Relaxed structures: Li3Bi

In Li3Bi, every Li atom was replaced by K or Cs. Each began in the structure of Li3Bi, and the atoms and the lattice relaxed within its symmetry.

Li3Bi (Fm-3m), relaxed in PBEsol (VASP):
{"group": "Fm-3m", "cell": {"a": 6.645}, "sites": [["Bi", "4a", 0, 0, 0], ["Li", "4b", 0, 0, 0.5], ["Li", "8c", 0.25, 0.25, 0.25]]}

Li3Bi (Fm-3m), relaxed in PBE+D3 (CP2K):
{"group": "Fm-3m", "cell": {"a": 6.616}, "sites": [["Bi", "4a", 0, 0, 0], ["Li", "4b", 0, 0, 0.5], ["Li", "8c", 0.25, 0.25, 0.25]]}

K3Bi (Fm-3m), relaxed in PBEsol (VASP):
{"group": "Fm-3m", "cell": {"a": 8.547}, "sites": [["Bi", "4a", 0, 0, 0], ["K", "4b", 0, 0, 0.5], ["K", "8c", 0.25, 0.25, 0.25]]}

K3Bi (Fm-3m), relaxed in PBE+D3 (CP2K):
{"group": "Fm-3m", "cell": {"a": 8.663}, "sites": [["Bi", "4a", 0, 0, 0], ["K", "4b", 0, 0, 0.5], ["K", "8c", 0.25, 0.25, 0.25]]}

Cs3Bi (Fm-3m), unstable to distortion according to a learned potential, relaxed in PBE+D3 (CP2K):
{"group": "Fm-3m", "cell": {"a": 9.473}, "sites": [["Bi", "4a", 0, 0, 0], ["Cs", "4b", 0, 0, 0.5], ["Cs", "8c", 0.25, 0.25, 0.25]]}
